Relaxed structures: CuInTe2

In CuInTe2, every In atom was replaced by Sc, Tl or Bi. Each began in the structure of CuInTe2, and the atoms and the lattice relaxed within its symmetry.

CuInTe2 (I-42d), relaxed in LDA (SIESTA):
{"group": "I-42d", "cell": {"a": 6.157, "c": 12.371}, "sites": [["Cu", "4a", 0, 0, 0], ["In", "4b", 0, 0, 0.5], ["Te", "8d", 0.2143, 0.75, 0.125]]}

CuScTe2 (I-42d), relaxed in LDA (SIESTA):
{"group": "I-42d", "cell": {"a": 6.13, "c": 12.318}, "sites": [["Cu", "4a", 0, 0, 0], ["Sc", "4b", 0, 0, 0.5], ["Te", "8d", 0.2238, 0.75, 0.125]]}

CuTlTe2 (I-42d), relaxed in PBEsol (VASP):
{"group": "I-42d", "cell": {"a": 6.246, "c": 12.564}, "sites": [["Cu", "4a", 0, 0, 0], ["Te", "8d", 0.2015, 0.75, 0.125], ["Tl", "4b", 0, 0, 0.5]]}

CuTlTe2 (I-42d), relaxed in LDA (SIESTA):
{"group": "I-42d", "cell": {"a": 6.228, "c": 12.541}, "sites": [["Cu", "4a", 0, 0, 0], ["Te", "8d", 0.2026, 0.75, 0.125], ["Tl", "4b", 0, 0, 0.5]]}

CuBiTe2 (I-42d), unstable to distortion according to a learned potential, relaxed in PBEsol (VASP):
{"group": "I-42d", "cell": {"a": 6.505, "c": 12.428}, "sites": [["Bi", "4b", 0, 0, 0.5], ["Cu", "4a", 0, 0, 0], ["Te", "8d", 0.1851, 0.75, 0.125]]}

CuBiTe2 (I-42d), unstable to distortion according to a learned potential, relaxed in LDA (SIESTA):
{"group": "I-42d", "cell": {"a": 6.487, "c": 12.432}, "sites": [["Bi", "4b", 0, 0, 0.5], ["Cu", "4a", 0, 0, 0], ["Te", "8d", 0.1849, 0.75, 0.125]]}

CuTlTe2 (I-42d), held on the lattice of CuInTe2, relaxed in r2SCAN (VASP):
{"group": "I-42d", "cell": {"a": 6.233, "c": 12.484}, "sites": [["Cu", "4a", 0, 0, 0], ["Te", "8d", 0.2036, 0.75, 0.125], ["Tl", "4b", 0, 0, 0.5]]}

CuTlTe2 (I-42d), held on the lattice of CuInTe2, relaxed in PBEsol (VASP):
{"group": "I-42d", "cell": {"a": 6.182, "c": 12.397}, "sites": [["Cu", "4a", 0, 0, 0], ["Te", "8d", 0.2017, 0.75, 0.125], ["Tl", "4b", 0, 0, 0.5]]}

CuTlTe2 (I-42d), held on the lattice of CuInTe2, relaxed in LDA (SIESTA):
{"group": "I-42d", "cell": {"a": 6.158, "c": 12.373}, "sites": [["Cu", "4a", 0, 0, 0], ["Te", "8d", 0.2028, 0.75, 0.125], ["Tl", "4b", 0, 0, 0.5]]}
